Relaxed structures: GaSBr

Sheets with different numbers of (010) layers were taken from layered GaSBr, stacked as in the bulk. Indices refer to the conventional cell of the ordered crystal (Pmn21). Each sheet stands free in vacuum, and its atoms and in-plane lattice relaxed.

GaSBr (Pmn21), relaxed in LDA (SIESTA):
{"group": "Pmn2_1", "cell": {"a": 3.645, "b": 7.456, "c": 5.203}, "sites": [["Br", "2a", 0, 0.3711, 0.7537], ["Ga", "2a", 0, 0.1205, 0.0102], ["S", "2a", 0, 0.8548, 0.7837]]}

A sheet of GaSBr (Pmn21), 1 layer, relaxed in r2SCAN+D3(BJ) (our DFT code):
6
Lattice="5.2118 0 0 0 3.706 0 0 0 18.7589" pbc="T T F"
Br 1.448 1.853 6.446
S 4.006 0 8.403
Ga 2.611 1.853 8.399
Ga 0.005 0 10.36
S 1.401 1.853 10.356
Br 4.054 0 12.313

A sheet of GaSBr (Pmn21), 1 layer, relaxed in rVV10 (our DFT code):
6
Lattice="5.2664 0 0 0 3.7504 0 0 0 18.7589" pbc="T T F"
Br 1.422 1.875 6.433
S 4.08 0 8.352
Ga 2.649 1.875 8.396
Ga 0.015 0 10.362
S 1.447 1.875 10.407
Br 4.055 0 12.326

A sheet of GaSBr (Pmn21), 1 layer, relaxed in HSE06+D3 (VASP):
6
Lattice="5.2427 0 0 0 3.7163 0 0 0 18.7589" pbc="T T F"
Br 1.477 1.858 6.429
S 4.014 0 8.418
Ga 2.623 1.858 8.392
S 1.392 1.858 10.341
Ga 0.001 0 10.367
Br 4.098 0 12.33

A sheet of GaSBr (Pmn21), 1 layer, relaxed in LDA (SIESTA):
6
Lattice="5.1931 0 0 0 3.6409 0 0 0 18.7589" pbc="T T F"
Br 1.331 1.82 6.607
S 4.064 0 8.294
Ga 2.642 1.82 8.486
Ga 0.045 0 10.273
S 1.467 1.82 10.465
Br 3.928 0 12.152

A sheet of GaSBr (Pmn21), 2 layers, relaxed in r2SCAN+D3(BJ) (our DFT code):
12
Lattice="5.2442 0 0 0 3.6998 0 0 0 26.522" pbc="T T F"
Br 1.459 1.85 6.383
S 4.036 0 8.312
Ga 2.638 1.85 8.327
Ga 0.017 0 10.262
S 1.414 1.85 10.279
Br 4.046 0 12.184
Br 1.424 1.85 14.338
S 4.036 0 16.243
Ga 2.639 1.85 16.26
Ga 0.016 0 18.195
S 1.414 1.85 18.21
Br 4.081 0 20.139

A sheet of GaSBr (Pmn21), 2 layers, relaxed in rVV10 (our DFT code):
12
Lattice="5.2967 0 0 0 3.7462 0 0 0 26.522" pbc="T T F"
Br 1.433 1.873 6.415
S 4.109 0 8.309
Ga 2.675 1.873 8.371
Ga 0.028 0 10.314
S 1.461 1.873 10.379
Br 4.041 0 12.247
Br 1.392 1.873 14.275
S 4.109 0 16.143
Ga 2.676 1.873 16.208
Ga 0.027 0 18.151
S 1.461 1.873 18.213
Br 4.081 0 20.107

A sheet of GaSBr (Pmn21), 2 layers, relaxed in HSE06+D3 (VASP):
12
Lattice="5.2907 0 0 0 3.7154 0 0 0 26.522" pbc="T T F"
Br 1.495 1.858 6.233
S 4.05 0 8.199
Ga 2.656 1.858 8.189
Ga 0.011 0 10.136
S 1.404 1.858 10.128
Br 4.113 0 12.073
Br 1.468 1.858 14.449
S 4.05 0 16.394
Ga 2.656 1.858 16.386
Ga 0.011 0 18.333
S 1.405 1.858 18.323
Br 4.141 0 20.289

A sheet of GaSBr (Pmn21), 2 layers, relaxed in LDA (SIESTA):
12
Lattice="5.1988 0 0 0 3.6429 0 0 0 26.522" pbc="T T F"
Br 1.336 1.821 6.76
S 4.07 0 8.45
Ga 2.648 1.821 8.638
Ga 0.05 0 10.43
S 1.473 1.821 10.619
Br 3.915 0 12.299
Br 1.316 1.821 14.223
S 4.072 0 15.903
Ga 2.65 1.821 16.092
Ga 0.048 0 17.884
S 1.471 1.821 18.072
Br 3.936 0 19.762

A sheet of GaSBr (Pmn21), 3 layers, relaxed in r2SCAN+D3(BJ) (our DFT code):
18
Lattice="5.2522 0 0 0 3.6978 0 0 0 34.2851" pbc="T T F"
Br 1.462 1.849 6.311
S 4.042 0 8.238
Ga 2.643 1.849 8.254
Ga 0.017 0 10.187
S 1.416 1.849 10.206
Br 4.053 0 12.108
Br 1.427 1.849 14.266
S 4.048 0 16.152
Ga 2.651 1.849 16.183
Ga 0.024 0 18.102
S 1.422 1.849 18.133
Br 4.053 0 20.02
Br 1.427 1.849 22.177
S 4.042 0 24.079
Ga 2.643 1.849 24.098
Ga 0.016 0 26.031
S 1.416 1.849 26.047
Br 4.089 0 27.974

A sheet of GaSBr (Pmn21), 3 layers, relaxed in rVV10 (our DFT code):
18
Lattice="5.2974 0 0 0 3.7454 0 0 0 34.2851" pbc="T T F"
Br 1.434 1.873 6.35
S 4.11 0 8.247
Ga 2.675 1.873 8.307
Ga 0.027 0 10.253
S 1.461 1.873 10.315
Br 4.045 0 12.189
Br 1.397 1.873 14.24
S 4.115 0 16.103
Ga 2.682 1.873 16.173
Ga 0.033 0 18.112
S 1.467 1.873 18.183
Br 4.046 0 20.045
Br 1.396 1.873 22.096
S 4.11 0 23.97
Ga 2.676 1.873 24.032
Ga 0.026 0 25.978
S 1.461 1.873 26.038
Br 4.083 0 27.935

A sheet of GaSBr (Pmn21), 3 layers, relaxed in HSE06+D3 (VASP):
18
Lattice="5.2895 0 0 0 3.7133 0 0 0 34.2851" pbc="T T F"
Br 1.492 1.857 5.99
Ga 2.652 1.857 7.945
S 4.047 0 7.955
Ga 0.008 0 9.893
S 1.402 1.857 9.884
Br 4.112 0 11.832
Br 1.474 1.857 14.238
S 4.061 0 16.173
Ga 2.667 1.857 16.172
Ga 0.022 0 18.113
S 1.416 1.857 18.112
Br 4.118 0 20.047
Br 1.467 1.857 22.453
S 4.046 0 24.401
Ga 2.652 1.857 24.392
Ga 0.008 0 26.34
S 1.402 1.857 26.33
Br 4.136 0 28.295

A sheet of GaSBr (Pmn21), 3 layers, relaxed in LDA (SIESTA):
18
Lattice="5.2004 0 0 0 3.6436 0 0 0 34.2851" pbc="T T F"
Br 1.337 1.822 6.915
S 4.071 0 8.605
Ga 2.649 1.822 8.793
Ga 0.05 0 10.584
S 1.473 1.822 10.773
Br 3.917 0 12.453
Br 1.319 1.822 14.374
S 4.076 0 16.06
Ga 2.652 1.822 16.243
Ga 0.052 0 18.042
S 1.476 1.822 18.225
Br 3.919 0 19.911
Br 1.317 1.822 21.832
S 4.073 0 23.512
Ga 2.651 1.822 23.701
Ga 0.049 0 25.492
S 1.471 1.822 25.68
Br 3.937 0 27.37
